Computed properties of BaSrNiH4 (Cmcm)

BaSrNiH4 was modelled from Sr2PtH4 (I4/mmm) by replacing Pt by Ni, then replacing 50% of the Sr by Ba in an ordered pattern.

Method
We optimised the atoms and lattice with plane-wave HSE06 in VASP, keeping the symmetry. For comparison we relaxed it with r2SCAN (VASP) and the machine-learned potential PET-OMat-S.

Computing times, on virtual CPUs of a shared AMD EPYC server
Method | k-points | One run
HSE06 (VASP) | 3×3×3 | not given
r2SCAN (VASP) | 5×5×5 | not given
rSCAN (Quantum ESPRESSO) | 5×5×5 | 5.4 min on 8 CPUs
PBE0 (Quantum ESPRESSO) | 3×3×3 | 13 min on 16 CPUs
PET-OMat-S | n/a | under 1 s on 1 CPU
One run is the wall time to compute the 14-atom cell from scratch, at fixed geometry with those k-points, plus any analysis of its bands, orbitals and charges, which differs between methods. Semilocal runs correct the energies, forces and stresses of HSE06 (VASP) for a coarse k-mesh, and a single run's time leaves them out.

The properties listed below are for a state with no moment on Ni. The HSE06 k-mesh is coarse, which can put its gap about 0.05 eV off.

Structure
data_BaSrNiH4
_symmetry_space_group_name_H-M 'Cmcm'
_symmetry_Int_Tables_number 63
_cell_length_a 5.538
_cell_length_b 14.465
_cell_length_c 5.527
_cell_angle_alpha 90
_cell_angle_beta 90
_cell_angle_gamma 90
loop_
_atom_site_label
_atom_site_fract_x
_atom_site_fract_y
_atom_site_fract_z
H1 0.2445 0 0
H2 0 0.6427 0.25
H3 0 0.1432 0.75
Ba1 0 0.3854 0.25
Sr1 0 0.0993 0.25
Ni1 0 0.7498 0.25

Stability
At 0 K, PET-OMat-S finds no imaginary vibration in a supercell of 56 atoms. Its HSE06 energy of mixing from Sr2NiH4 and Ba2NiH4 in the I4/mmm structure is +8 meV/atom.

Properties
Band gap (eV): HSE06 gives 0.99, r2SCAN gives 0.70
Formation energy (eV/atom): HSE06 gives −0.441, r2SCAN gives −0.436, PET-OMat-S gives −0.366
Volume per atom (Å³): HSE06 gives 15.82, r2SCAN gives 15.75, PET-OMat-S gives 16.17
Bulk modulus (GPa): PET-OMat-S gives 31

In HSE06 the valence edge is mainly Ni d. PBE0 typically makes a semiconductor's gap 0.5 eV too wide. The hybrid PBE0 in the program Quantum ESPRESSO disagrees on the band gap, giving 1.83 eV.